Relaxed structures: GeSiCSn

In GeSiCSn, every Si atom was replaced by Nb or Pb. Each began in the structure of GeSiCSn, and the atoms and the lattice relaxed within its symmetry.

GeSiCSn (Pmm2), unstable to distortion according to a learned potential, relaxed in PBE (Quantum ESPRESSO):
{"group": "Pmm2", "cell": {"a": 3.196, "b": 4.068, "c": 5.728}, "sites": [["C", "1a", 0, 0, 0.0248], ["Ge", "1d", 0.5, 0.5, 0.4361], ["Si", "1c", 0.5, 0, 0.2004], ["Sn", "1b", 0, 0.5, 0.8388]]}

GeNbCSn (Pmm2), unstable to distortion according to a learned potential, relaxed in PBE (Quantum ESPRESSO):
{"group": "Pmm2", "cell": {"a": 3.554, "b": 3.781, "c": 6.188}, "sites": [["C", "1a", 0, 0, 0.0178], ["Ge", "1d", 0.5, 0.5, 0.4743], ["Nb", "1c", 0.5, 0, 0.1842], ["Sn", "1b", 0, 0.5, 0.8238]]}

GePbCSn (Pmm2), unstable to distortion according to a learned potential, relaxed in PBE (Quantum ESPRESSO):
{"group": "Pmm2", "cell": {"a": 3.644, "b": 4.292, "c": 6.263}, "sites": [["C", "1a", 0, 0, 0.0066], ["Ge", "1d", 0.5, 0.5, 0.4657], ["Pb", "1b", 0, 0.5, 0.8188], ["Sn", "1c", 0.5, 0, 0.2088]]}
